Computed properties of Na8Mo2N4S3O (P1)

Na8Mo2N4S3O was modelled from Na4MoN2O2 (P-1) by replacing 75% of the O by S in an ordered pattern.

Method
The geometry is from HSE06 (VASP, 520 eV cutoff). Values from r2SCAN (VASP), the machine-learned potential PET-MAD-S 1.6 and PBEsol (Quantum ESPRESSO) follow a separate relaxation.

Computing times, on virtual CPUs of a shared Intel Xeon server
Method | k-points | One run
HSE06 (VASP) | 2×2×2 | not given
PBEsol (Quantum ESPRESSO) | 4×4×3 | 3.2 min on 16 CPUs
r2SCAN (VASP) | 4×4×3 | not given
PET-MAD-S 1.6 | n/a | under 1 s on 1 CPU
One run is the wall time to compute the 18-atom cell from scratch, at fixed geometry with those k-points, plus any analysis of its bands, orbitals and charges, which differs between methods. Semilocal runs correct the energies, forces and stresses of HSE06 (VASP) for a coarse k-mesh, and a single run's time leaves them out.

The formation energy's elemental references include the S8 molecule. The HSE06 k-mesh is coarse, which can put its gap about 0.1 eV off.

Structure
The crystal is triclinic (P1). Its primitive cell in extended XYZ format, in Å:
18
Lattice="6.4843 0.5407 -0.0778 2.8569 6.1544 0.0705 3.0176 0.5221 9.0058" pbc="T T T"
N 5.985 6.274 5.479
N 6.257 0.746 3.292
N 4.332 2.834 3.16
N 7.899 4.213 5.691
S 4.908 3.603 7.13
S 7.329 3.539 1.761
S 7.501 6.116 8.453
O 4.9 1.295 0.668
Na 8.532 2.427 4.062
Na 10.129 5.204 4.847
Na 3.462 4.687 1.847
Na 9.051 2.684 7.708
Na 2.728 1.779 0.366
Na 10.225 5.931 8.788
Na 5.085 1.683 5.245
Na 7.163 5.409 3.618
Mo 6.647 5.062 6.551
Mo 5.581 2.009 2.244

Properties
Property | HSE06 | r2SCAN | PET-MAD-S 1.6 | PBEsol
Band gap (eV) | 3.32 | 2.44 | n/a | 2.13
Formation energy (eV/atom) | −0.830 | −0.977 | n/a | −0.808
Volume per atom (Å³) | 19.26 | 18.91 | 19.05 | 18.86
Bulk modulus (GPa) | n/a | n/a | 32 | n/a

In HSE06 the gap is nearly direct.

Stability
At 0 K, PET-MAD-S 1.6 finds no imaginary vibration at the zone centre.